Crystal record: Nb4S6SeTe (P3m1)

This crystal was built from Mo4S6SeTe (P3m1; itself made from Mo2S3Se by substitution) by replacing Mo by Nb.

Method
We optimised the atoms and lattice with plane-wave PBE+D3(BJ) in VASP, keeping the symmetry.

Computing times, on virtual CPUs of a shared server
Method | k-points | One run
PBE+D3(BJ) (VASP) | 12×12×2 | 5.4 min on 2 CPUs
r2SCAN+rVV10 (VASP) | 12×12×2 | 47 min on 4 CPUs
One run is the wall time to compute the 12-atom cell from scratch, at fixed geometry with those k-points, plus any analysis of its bands, orbitals and charges, which differs between methods.

The density of states is a broadened average over interpolated bands, and can be 20% or more from the value at the Fermi level itself. The orbitals' densities at the program's own Fermi level add up to more than the PBE+D3(BJ) density of states. Two such values in three are over 10% too low, and some by half. The formation energy's elemental references include the S8 molecule.

Structure
data_Nb4S6SeTe
_symmetry_space_group_name_H-M 'P3m1'
_symmetry_Int_Tables_number 156
_cell_length_a 3.353
_cell_length_b 3.353
_cell_length_c 24.365
_cell_angle_alpha 90
_cell_angle_beta 90
_cell_angle_gamma 120
loop_
_atom_site_label
_atom_site_fract_x
_atom_site_fract_y
_atom_site_fract_z
S1 0 0 0.5673
S2 0 0 0.6941
S3 0.6667 0.3333 0.8092
S4 0 0 0.0622
S5 0 0 0.1889
S6 0.6667 0.3333 0.3016
Se1 0.6667 0.3333 0.9425
Nb1 0.6667 0.3333 0.631
Nb2 0 0 0.871
Nb3 0.6667 0.3333 0.1257
Nb4 0 0 0.3616
Te1 0.6667 0.3333 0.445

Properties
Method | Formation energy (eV/atom) | Volume per atom (Å³) | Density of states within 0.4 eV of E_F (states/eV per atom)
PBE+D3(BJ) | −1.023 | 19.77 | 0.73

It has no band gap in PBE+D3(BJ), and the states at the Fermi level are mainly Nb d. The tight-binding model GFN1-xTB disagrees on the volume per atom, giving 16.09 Å³.